Relaxed structures: PtS

In PtS, every Pt atom was replaced by Ni, Pd or Sn. Each began in the structure of PtS, and the atoms and the lattice relaxed within its symmetry.

PtS (P42/mmc), relaxed in PBEsol (VASP):
{"group": "P4_2/mmc", "cell": {"a": 3.473, "c": 6.069}, "sites": [["Pt", "2c", 0, 0.5, 0], ["S", "2e", 0, 0, 0.25]]}

NiS (P42/mmc), relaxed in PBEsol (VASP):
{"group": "P4_2/mmc", "cell": {"a": 3.275, "c": 5.695}, "sites": [["Ni", "2c", 0, 0.5, 0], ["S", "2e", 0, 0, 0.25]]}

PdS (P42/mmc), relaxed in PBEsol (VASP):
{"group": "P4_2/mmc", "cell": {"a": 3.475, "c": 6.089}, "sites": [["Pd", "2c", 0, 0.5, 0], ["S", "2e", 0, 0, 0.25]]}

SnS (P42/mmc), unstable to distortion according to a learned potential, relaxed in PBEsol (VASP):
{"group": "P4_2/mmc", "cell": {"a": 3.602, "c": 7.861}, "sites": [["S", "2e", 0, 0, 0.25], ["Sn", "2c", 0, 0.5, 0]]}

PdS (P42/mmc), held on the lattice of PtS, relaxed in PBEsol (VASP):
{"group": "P4_2/mmc", "cell": {"a": 3.474, "c": 6.068}, "sites": [["Pd", "2c", 0, 0.5, 0], ["S", "2e", 0, 0, 0.25]]}
